Relaxed structures: Fe3Ga

Films of Fe3Ga with (110) faces were cut to different thicknesses. Each has the bulk's composition, and bare surfaces. The in-plane lattice was held at the bulk's, and all atoms relaxed.

The (110) surface of Fe3Ga (Fm-3m), 4.0 Å film, spin-polarized, relaxed in PBEsol (VASP):
8
Lattice="4.0065 0 0 0 5.6661 0 0 0 15.0033" pbc="T T F"
Ga 2.003 2.833 6.152
Fe 2.003 0 6.384
Fe 0 1.449 6.708
Fe 0 4.217 6.708
Fe 2.003 1.384 8.295
Fe 2.003 4.283 8.295
Fe 0 2.833 8.619
Ga 0 0 8.851

The (110) surface of Fe3Ga (Fm-3m), 6.0 Å film, spin-polarized, relaxed in PBEsol (VASP):
12
Lattice="4.0065 0 0 0 5.6661 0 0 0 17.0065" pbc="T T F"
Ga 2.003 2.833 6.346
Fe 0 1.394 6.496
Fe 0 4.272 6.496
Fe 2.003 0 6.613
Ga 0 0 8.503
Fe 2.003 1.462 8.503
Fe 0 2.833 8.503
Fe 2.003 4.204 8.503
Fe 2.003 0 10.393
Fe 0 1.394 10.511
Fe 0 4.272 10.511
Ga 2.003 2.833 10.661

The (110) surface of Fe3Ga (Fm-3m), 8.0 Å film, spin-polarized, relaxed in PBEsol (VASP):
16
Lattice="4.0065 0 0 0 5.6661 0 0 0 19.0098" pbc="T T F"
Ga 2.003 2.833 6.205
Fe 2.003 0 6.478
Fe 0 1.431 6.607
Fe 0 4.235 6.607
Fe 2.003 1.433 8.368
Fe 2.003 4.234 8.368
Ga 0 0 8.624
Fe 0 2.833 8.584
Fe 2.003 0 10.425
Ga 2.003 2.833 10.386
Fe 0 1.4 10.642
Fe 0 4.266 10.642
Fe 2.003 1.402 12.403
Fe 2.003 4.264 12.403
Fe 0 2.833 12.532
Ga 0 0 12.805
